Relaxed structures: HfCuGa

Superlattices of HfCuGa and ZrCuGa were built with (0001) interfaces. Each has n planes of Hf and then n of Zr, and n was varied. Each stands free: its atoms and lattice relaxed, so the two kinds of layer share one in-plane lattice. The two pure crystals are given unstrained, in the same structure.

HfCuGa (P63/mmc), unstable to distortion according to a learned potential, relaxed in r2SCAN (our DFT code):
{"group": "P6_3/mmc", "cell": {"a": 4.195, "c": 6.287}, "sites": [["Cu", "2c", "1/3", "2/3", 0.25], ["Ga", "2d", "1/3", "2/3", 0.75], ["Hf", "2a", 0, 0, 0]]}

HfCuGa (P63/mmc), unstable to distortion according to a learned potential, relaxed in PBEsol (our DFT code):
{"group": "P6_3/mmc", "cell": {"a": 4.186, "c": 6.203}, "sites": [["Cu", "2c", "1/3", "2/3", 0.25], ["Ga", "2d", "1/3", "2/3", 0.75], ["Hf", "2a", 0, 0, 0]]}

HfCuGa (P63/mmc), unstable to distortion according to a learned potential, relaxed in LDA (GPAW):
{"group": "P6_3/mmc", "cell": {"a": 4.156, "c": 6.137}, "sites": [["Cu", "2c", "1/3", "2/3", 0.25], ["Ga", "2d", "1/3", "2/3", 0.75], ["Hf", "2a", 0, 0, 0]]}

HfCuGa (P63/mmc), unstable to distortion according to a learned potential, relaxed in OFR2 (VASP):
{"group": "P6_3/mmc", "cell": {"a": 4.176, "c": 6.212}, "sites": [["Cu", "2c", "1/3", "2/3", 0.25], ["Ga", "2d", "1/3", "2/3", 0.75], ["Hf", "2a", 0, 0, 0]]}

HfCuGa (P63/mmc), unstable to distortion according to a learned potential, relaxed in r2SCAN+SOC (our DFT code):
{"group": "P6_3/mmc", "cell": {"a": 4.193, "c": 6.283}, "sites": [["Cu", "2c", "1/3", "2/3", 0.25], ["Ga", "2d", "1/3", "2/3", 0.75], ["Hf", "2a", 0, 0, 0]]}

HfCuGa (P63/mmc), unstable to distortion according to a learned potential, relaxed in HSE06 (our DFT code):
{"group": "P6_3/mmc", "cell": {"a": 4.226, "c": 6.323}, "sites": [["Cu", "2c", "1/3", "2/3", 0.25], ["Ga", "2d", "1/3", "2/3", 0.75], ["Hf", "2a", 0, 0, 0]]}

HfZrCu2Ga2 (P-3m1), 1 + 1 superlattice, unstable to distortion according to a learned potential, relaxed in PBEsol (our DFT code):
{"group": "P-3m1", "cell": {"a": 4.179, "c": 6.314}, "sites": [["Cu", "2d", "1/3", "2/3", 0.2674], ["Ga", "2d", "1/3", "2/3", 0.7478], ["Hf", "1b", 0, 0, 0.5], ["Zr", "1a", 0, 0, 0]]}

HfZrCu2Ga2 (P-3m1), 1 + 1 superlattice, unstable to distortion according to a learned potential, relaxed in LDA (GPAW):
{"group": "P-3m1", "cell": {"a": 4.151, "c": 6.228}, "sites": [["Cu", "2d", "1/3", "2/3", 0.266], ["Ga", "2d", "1/3", "2/3", 0.7485], ["Hf", "1b", 0, 0, 0.5], ["Zr", "1a", 0, 0, 0]]}

HfZrCu2Ga2 (P-3m1), 1 + 1 superlattice, unstable to distortion according to a learned potential, relaxed in OFR2 (VASP):
{"group": "P-3m1", "cell": {"a": 4.17, "c": 6.344}, "sites": [["Cu", "2d", "1/3", "2/3", 0.2714], ["Ga", "2d", "1/3", "2/3", 0.7462], ["Hf", "1b", 0, 0, 0.5], ["Zr", "1a", 0, 0, 0]]}

HfZrCu2Ga2 (P-3m1), 1 + 1 superlattice, unstable to distortion according to a learned potential, relaxed in r2SCAN+SOC (our DFT code):
{"group": "P-3m1", "cell": {"a": 4.19, "c": 6.403}, "sites": [["Cu", "2d", "1/3", "2/3", 0.2709], ["Ga", "2d", "1/3", "2/3", 0.7464], ["Hf", "1b", 0, 0, 0.5], ["Zr", "1a", 0, 0, 0]]}

HfZrCu2Ga2 (P-3m1), 1 + 1 superlattice, unstable to distortion according to a learned potential, relaxed in HSE06 (our DFT code):
{"group": "P-3m1", "cell": {"a": 4.219, "c": 6.418}, "sites": [["Cu", "2d", "1/3", "2/3", 0.2674], ["Ga", "2d", "1/3", "2/3", 0.7492], ["Hf", "1b", 0, 0, 0.5], ["Zr", "1a", 0, 0, 0]]}

HfZrCu2Ga2 (P-6m2), 2 + 2 superlattice, unstable to distortion according to a learned potential, relaxed in PBEsol (our DFT code):
{"group": "P-6m2", "cell": {"a": 4.185, "c": 12.576}, "sites": [["Cu", "1c", "1/3", "2/3", 0], ["Cu", "1d", "1/3", "2/3", 0.5], ["Cu", "2i", "2/3", "1/3", 0.26], ["Ga", "1e", "2/3", "1/3", 0], ["Ga", "1f", "2/3", "1/3", 0.5], ["Ga", "2h", "1/3", "2/3", 0.25], ["Hf", "2g", 0, 0, 0.3762], ["Zr", "2g", 0, 0, 0.1263]]}

HfZrCu2Ga2 (P-6m2), 2 + 2 superlattice, unstable to distortion according to a learned potential, relaxed in LDA (GPAW):
{"group": "P-6m2", "cell": {"a": 4.156, "c": 12.417}, "sites": [["Cu", "1c", "1/3", "2/3", 0], ["Cu", "1d", "1/3", "2/3", 0.5], ["Cu", "2i", "2/3", "1/3", 0.2613], ["Ga", "1e", "2/3", "1/3", 0], ["Ga", "1f", "2/3", "1/3", 0.5], ["Ga", "2h", "1/3", "2/3", 0.2488], ["Hf", "2g", 0, 0, 0.376], ["Zr", "2g", 0, 0, 0.1262]]}

HfZrCu2Ga2 (P-6m2), 2 + 2 superlattice, unstable to distortion according to a learned potential, relaxed in OFR2 (VASP):
{"group": "P-6m2", "cell": {"a": 4.175, "c": 12.645}, "sites": [["Cu", "1c", "1/3", "2/3", 0], ["Cu", "1d", "1/3", "2/3", 0.5], ["Cu", "2i", "2/3", "1/3", 0.2625], ["Ga", "1e", "2/3", "1/3", 0], ["Ga", "1f", "2/3", "1/3", 0.5], ["Ga", "2h", "1/3", "2/3", 0.251], ["Hf", "2g", 0, 0, 0.3766], ["Zr", "2g", 0, 0, 0.1268]]}

HfZrCu2Ga2 (P-6m2), 2 + 2 superlattice, unstable to distortion according to a learned potential, relaxed in r2SCAN+SOC (our DFT code):
{"group": "P-6m2", "cell": {"a": 4.192, "c": 12.785}, "sites": [["Cu", "1c", "1/3", "2/3", 0], ["Cu", "1d", "1/3", "2/3", 0.5], ["Cu", "2i", "2/3", "1/3", 0.262], ["Ga", "1e", "2/3", "1/3", 0], ["Ga", "1f", "2/3", "1/3", 0.5], ["Ga", "2h", "1/3", "2/3", 0.2512], ["Hf", "2g", 0, 0, 0.3766], ["Zr", "2g", 0, 0, 0.1267]]}

HfZrCu2Ga2 (P-6m2), 2 + 2 superlattice, unstable to distortion according to a learned potential, relaxed in HSE06 (our DFT code):
{"group": "P-6m2", "cell": {"a": 4.219, "c": 12.832}, "sites": [["Cu", "1c", "1/3", "2/3", 0], ["Cu", "1d", "1/3", "2/3", 0.5], ["Cu", "2i", "2/3", "1/3", 0.2598], ["Ga", "1e", "2/3", "1/3", 0], ["Ga", "1f", "2/3", "1/3", 0.5], ["Ga", "2h", "1/3", "2/3", 0.2492], ["Hf", "2g", 0, 0, 0.376], ["Zr", "2g", 0, 0, 0.1262]]}

ZrCuGa (P63/mmc), unstable to distortion according to a learned potential, relaxed in r2SCAN (our DFT code):
{"group": "P6_3/mmc", "cell": {"a": 4.198, "c": 6.475}, "sites": [["Cu", "2c", "1/3", "2/3", 0.25], ["Ga", "2d", "1/3", "2/3", 0.75], ["Zr", "2a", 0, 0, 0]]}

ZrCuGa (P63/mmc), unstable to distortion according to a learned potential, relaxed in PBEsol (our DFT code):
{"group": "P6_3/mmc", "cell": {"a": 4.188, "c": 6.354}, "sites": [["Cu", "2c", "1/3", "2/3", 0.25], ["Ga", "2d", "1/3", "2/3", 0.75], ["Zr", "2a", 0, 0, 0]]}

ZrCuGa (P63/mmc), unstable to distortion according to a learned potential, relaxed in LDA (GPAW):
{"group": "P6_3/mmc", "cell": {"a": 4.158, "c": 6.272}, "sites": [["Cu", "2c", "1/3", "2/3", 0.25], ["Ga", "2d", "1/3", "2/3", 0.75], ["Zr", "2a", 0, 0, 0]]}

ZrCuGa (P63/mmc), unstable to distortion according to a learned potential, relaxed in OFR2 (VASP):
{"group": "P6_3/mmc", "cell": {"a": 4.181, "c": 6.405}, "sites": [["Cu", "2c", "1/3", "2/3", 0.25], ["Ga", "2d", "1/3", "2/3", 0.75], ["Zr", "2a", 0, 0, 0]]}

ZrCuGa (P63/mmc), unstable to distortion according to a learned potential, relaxed in r2SCAN+SOC (our DFT code):
{"group": "P6_3/mmc", "cell": {"a": 4.199, "c": 6.47}, "sites": [["Cu", "2c", "1/3", "2/3", 0.25], ["Ga", "2d", "1/3", "2/3", 0.75], ["Zr", "2a", 0, 0, 0]]}

ZrCuGa (P63/mmc), unstable to distortion according to a learned potential, relaxed in HSE06 (our DFT code):
{"group": "P6_3/mmc", "cell": {"a": 4.224, "c": 6.466}, "sites": [["Cu", "2c", "1/3", "2/3", 0.25], ["Ga", "2d", "1/3", "2/3", 0.75], ["Zr", "2a", 0, 0, 0]]}
